Relaxed structures: KTl2Bi

In KTl2Bi, every K atom was replaced by Na or Rb. Each began in the structure of KTl2Bi, and the atoms and the lattice relaxed within its symmetry.

KTl2Bi (Fm-3m), relaxed in PBE (GPAW):
{"group": "Fm-3m", "cell": {"a": 8.153}, "sites": [["Bi", "4a", 0, 0, 0], ["K", "4b", 0, 0, 0.5], ["Tl", "8c", 0.25, 0.25, 0.25]]}

KTl2Bi (Fm-3m), relaxed in PW91 (VASP):
{"group": "Fm-3m", "cell": {"a": 8.162}, "sites": [["Bi", "4a", 0, 0, 0], ["K", "4b", 0, 0, 0.5], ["Tl", "8c", 0.25, 0.25, 0.25]]}

KTl2Bi (Fm-3m), relaxed in LAK (VASP):
{"group": "Fm-3m", "cell": {"a": 8.373}, "sites": [["Bi", "4a", 0, 0, 0], ["K", "4b", 0, 0, 0.5], ["Tl", "8c", 0.25, 0.25, 0.25]]}

KTl2Bi (Fm-3m), relaxed in PBEsol (SIESTA):
{"group": "Fm-3m", "cell": {"a": 7.987}, "sites": [["Bi", "4a", 0, 0, 0], ["K", "4b", 0, 0, 0.5], ["Tl", "8c", 0.25, 0.25, 0.25]]}

NaTl2Bi (Fm-3m), unstable to distortion according to a learned potential, relaxed in PBE (GPAW):
{"group": "Fm-3m", "cell": {"a": 7.909}, "sites": [["Bi", "4a", 0, 0, 0], ["Na", "4b", 0, 0, 0.5], ["Tl", "8c", 0.25, 0.25, 0.25]]}

NaTl2Bi (Fm-3m), unstable to distortion according to a learned potential, relaxed in PW91 (VASP):
{"group": "Fm-3m", "cell": {"a": 7.921}, "sites": [["Bi", "4a", 0, 0, 0], ["Na", "4b", 0, 0, 0.5], ["Tl", "8c", 0.25, 0.25, 0.25]]}

NaTl2Bi (Fm-3m), unstable to distortion according to a learned potential, relaxed in LAK (VASP):
{"group": "Fm-3m", "cell": {"a": 8.148}, "sites": [["Bi", "4a", 0, 0, 0], ["Na", "4b", 0, 0, 0.5], ["Tl", "8c", 0.25, 0.25, 0.25]]}

NaTl2Bi (Fm-3m), unstable to distortion according to a learned potential, relaxed in PBEsol (SIESTA):
{"group": "Fm-3m", "cell": {"a": 7.773}, "sites": [["Bi", "4a", 0, 0, 0], ["Na", "4b", 0, 0, 0.5], ["Tl", "8c", 0.25, 0.25, 0.25]]}

RbTl2Bi (Fm-3m), relaxed in PBE (GPAW):
{"group": "Fm-3m", "cell": {"a": 8.292}, "sites": [["Bi", "4a", 0, 0, 0], ["Rb", "4b", 0, 0, 0.5], ["Tl", "8c", 0.25, 0.25, 0.25]]}

RbTl2Bi (Fm-3m), relaxed in PW91 (VASP):
{"group": "Fm-3m", "cell": {"a": 8.295}, "sites": [["Bi", "4a", 0, 0, 0], ["Rb", "4b", 0, 0, 0.5], ["Tl", "8c", 0.25, 0.25, 0.25]]}

RbTl2Bi (Fm-3m), relaxed in LAK (VASP):
{"group": "Fm-3m", "cell": {"a": 8.51}, "sites": [["Bi", "4a", 0, 0, 0], ["Rb", "4b", 0, 0, 0.5], ["Tl", "8c", 0.25, 0.25, 0.25]]}

RbTl2Bi (Fm-3m), relaxed in PBEsol (SIESTA):
{"group": "Fm-3m", "cell": {"a": 8.103}, "sites": [["Bi", "4a", 0, 0, 0], ["Rb", "4b", 0, 0, 0.5], ["Tl", "8c", 0.25, 0.25, 0.25]]}

RbTl2Bi (Fm-3m), held on the lattice of KTl2Bi, relaxed in PBE (GPAW):
{"group": "Fm-3m", "cell": {"a": 8.153}, "sites": [["Bi", "4a", 0, 0, 0], ["Rb", "4b", 0, 0, 0.5], ["Tl", "8c", 0.25, 0.25, 0.25]]}

RbTl2Bi (Fm-3m), held on the lattice of KTl2Bi, relaxed in PW91 (VASP):
{"group": "Fm-3m", "cell": {"a": 8.162}, "sites": [["Bi", "4a", 0, 0, 0], ["Rb", "4b", 0, 0, 0.5], ["Tl", "8c", 0.25, 0.25, 0.25]]}

RbTl2Bi (Fm-3m), held on the lattice of KTl2Bi, relaxed in LAK (VASP):
{"group": "Fm-3m", "cell": {"a": 8.373}, "sites": [["Bi", "4a", 0, 0, 0], ["Rb", "4b", 0, 0, 0.5], ["Tl", "8c", 0.25, 0.25, 0.25]]}

RbTl2Bi (Fm-3m), held on the lattice of KTl2Bi, relaxed in PBEsol (SIESTA):
{"group": "Fm-3m", "cell": {"a": 7.987}, "sites": [["Bi", "4a", 0, 0, 0], ["Rb", "4b", 0, 0, 0.5], ["Tl", "8c", 0.25, 0.25, 0.25]]}
